Relaxed structures: InGaNSb

Biaxial strain was applied to InGaNSb in the (0001) plane. Positive strain is tensile. Indices refer to the conventional cell of the ordered crystal (R3m). The atoms and the rest of the lattice relaxed, so that the only stress is the imposed one.

InGaNSb (R3m), -1% biaxial strain in the (0001) plane, relaxed in PBEsol (Quantum ESPRESSO):
{"group": "R3m", "cell": {"a": 3.833, "c": 19.865}, "sites": [["Ga", "3a", 0, 0, 0.9769], ["In", "3a", 0, 0, 0.5187], ["N", "3a", 0, 0, 0.8797], ["Sb", "3a", 0, 0, 0.3747]]}

InGaNSb (R3m), +1% biaxial strain in the (0001) plane, relaxed in PBEsol (Quantum ESPRESSO):
{"group": "R3m", "cell": {"a": 3.91, "c": 19.59}, "sites": [["Ga", "3a", 0, 0, 0.978], ["In", "3a", 0, 0, 0.5191], ["N", "3a", 0, 0, 0.8794], ["Sb", "3a", 0, 0, 0.3736]]}

InGaNSb (R3m), +2% biaxial strain in the (0001) plane, relaxed in PBEsol (Quantum ESPRESSO):
{"group": "R3m", "cell": {"a": 3.949, "c": 19.48}, "sites": [["Ga", "3a", 0, 0, 0.9784], ["In", "3a", 0, 0, 0.5192], ["N", "3a", 0, 0, 0.8793], ["Sb", "3a", 0, 0, 0.3731]]}

InGaNSb (R3m), +2% biaxial strain in the (0001) plane, other dimensions held, relaxed in PBEsol (Quantum ESPRESSO):
{"group": "R3m", "cell": {"a": 3.949, "c": 19.722}, "sites": [["Ga", "3a", 0, 0, 0.9781], ["In", "3a", 0, 0, 0.5191], ["N", "3a", 0, 0, 0.8798], ["Sb", "3a", 0, 0, 0.3731]]}
